Crystal record: LaCrSb3 (Pbcm)

The starting structure is Materials Project mp-19861.

VASP relaxed the atoms and the lattice in PBE, with PBE PAW potentials (Cr_pv, Sb, La), a 520 eV cutoff, Gaussian smearing of 0.1 eV and 2×4×4 k-points along the computed cell's own vectors. The spins are collinear and spin–orbit coupling is left out, so no moment has an orbital part. An atom's moment is the part within a sphere round it, so the atoms' moments needn't add up to the cell's. In a test, such moments on V to Ni lay typically 0.2 to 0.4 μB from measured ordered moments. In a test, a search of spin orders like the one below ended with antiparallel spins for three in four known antiferromagnets, and with parallel ones for seven in eight ferromagnets.

Computing times, on virtual CPUs of a shared server
Method | k-points | Work | Runs | Total CPU time
PBE (VASP) | 2×4×4 | 1 cell of 20 atoms, relaxed | 5 | 5.7 h
A total includes any relaxation, mostly from another method's geometry, and further runs for band edges, spin states, other properties or references, whose cells and meshes can differ.

The PBE formation energy is against the pure elements, each relaxed by the same method, and has no fitted corrections. In a test on known compounds, such values lay typically 0.05 eV per atom from measured enthalpies, and over 0.18 in one case of ten. It doesn't show whether the crystal is stable against other compounds.

The crystal is orthorhombic (Pbcm). Its 20-atom cell in JSON:
{"lattice_angstrom": [[13.4071, 0.0, 0.0], [0.0, 6.2679, 0.0], [0.0, 0.0, 6.1574]], "species": ["Cr", "Cr", "Cr", "Cr", "Sb", "Sb", "Sb", "Sb", "Sb", "Sb", "Sb", "Sb", "Sb", "Sb", "Sb", "Sb", "La", "La", "La", "La"], "fractional": [[0.0904, 0.75, 0.5], [0.9096, 0.25, 0.0], [0.9096, 0.25, 0.5], [0.0904, 0.75, 0.0], [0.9387, 0.5999, 0.25], [0.0613, 0.4001, 0.75], [0.9387, 0.9001, 0.75], [0.0613, 0.0999, 0.25], [0.7857, 0.0006, 0.25], [0.2143, 0.9994, 0.75], [0.7857, 0.4994, 0.75], [0.2143, 0.5006, 0.25], [0.4991, 0.75, 0.5], [0.5009, 0.25, 0.0], [0.5009, 0.25, 0.5], [0.4991, 0.75, 0.0], [0.6935, 0.5036, 0.25], [0.3065, 0.4964, 0.75], [0.6935, 0.9964, 0.75], [0.3065, 0.0036, 0.25]]}

Spin moments in μB, in the same order of atoms:
PBE: 2.57 2.57 2.57 2.57 −0.13 −0.13 −0.13 −0.13 −0.08 −0.08 −0.08 −0.08 0.00 0.00 0.00 0.00 −0.01 −0.01 −0.01 −0.01

Net spin moment of the 20-atom cell: PBE gives 9.52 μB
Formation energy: PBE gives −0.505 eV/atom
Volume: PBE gives 25.87 Å³ per atom

In PBE the state given has parallel spins, and no gap or one of under 0.1 eV. Its spins started with sizes of 3 μB on Cr. The crystal was first relaxed from a start with parallel spins, and two other patterns of signs were then tried at that geometry. The first state is the one given. The nearest other had antiparallel spins that cancel, and lay 64 meV per atom of Cr above it. An order that wasn't tried may lie lower. The relaxation kept the symmetry of the atoms and their starting spins. Any distortions of under 0.02 Å were then averaged out.

The measured saturation moment per atom is 0.32 μB at 2 K (Kumar et al., 2021; one of 2 reports; it includes the orbital moment), while PBE gives 0.48 μB. The measured ordered moment of Cr is 1.61 μB at 2 K (Lin et al., 2013; one of 2 reports; it includes the orbital moment), while PBE gives 2.57 μB. The measured saturation moment per atom along b is 0.322 μB at 2 K (Lin et al., 2013; it includes the orbital moment).